Relaxed structures: CuAl7

Films of CuAl7 with (010) faces were cut to different thicknesses. Each has the bulk's composition, and bare surfaces. Indices refer to the conventional cell of the ordered crystal (Cmmm). On the cubic axes of the simpler crystal in which Al and Cu aren't told apart, (010) is of the type {110}. The in-plane lattice was held at the bulk's, and all atoms relaxed.

The (010) surface of CuAl7 (Cmmm), 5.8 Å film, relaxed in PBE (GPAW):
8
Lattice="7.8664 0 0 0 2.8013 0 0 0 18.5801" pbc="T T F"
Al 3.933 0 6.548
Al 1.744 1.401 7.896
Al 6.122 1.401 7.896
Cu 0 0 9.29
Al 3.933 0 9.29
Al 1.744 1.401 10.684
Al 6.122 1.401 10.684
Al 3.933 0 12.032

The (010) surface of CuAl7 (Cmmm), 11.5 Å film, relaxed in PBE (GPAW):
16
Lattice="7.8664 0 0 0 2.8013 0 0 0 24.3367" pbc="T T F"
Al 3.933 0 6.557
Al 1.782 1.401 7.917
Al 6.085 1.401 7.917
Cu 0 0 9.315
Al 3.933 0 9.306
Al 1.863 1.401 10.701
Al 6.003 1.401 10.701
Al 3.933 0 12.114
Al 0 0 12.223
Al 2.07 1.401 13.636
Al 5.797 1.401 13.636
Al 0 0 15.031
Cu 3.933 0 15.022
Al 2.152 1.401 16.419
Al 5.715 1.401 16.419
Al 0 0 17.78

The (010) surface of CuAl7 (Cmmm), 17.3 Å film, relaxed in PBE (GPAW):
24
Lattice="7.8664 0 0 0 2.8013 0 0 0 30.0933" pbc="T T F"
Al 3.933 0 6.614
Al 1.803 1.401 7.943
Al 6.063 1.401 7.943
Cu 0 0 9.263
Al 3.933 0 9.361
Al 1.838 1.401 10.712
Al 6.028 1.401 10.712
Al 3.933 0 12.117
Al 0 0 12.257
Al 2.075 1.401 13.65
Al 5.791 1.401 13.65
Al 0 0 15.047
Cu 3.933 0 15.047
Al 2.075 1.401 16.443
Al 5.791 1.401 16.443
Al 0 0 17.836
Al 3.933 0 17.976
Al 1.838 1.401 19.381
Al 6.028 1.401 19.381
Al 3.933 0 20.732
Cu 0 0 20.83
Al 1.803 1.401 22.15
Al 6.063 1.401 22.15
Al 3.933 0 23.479
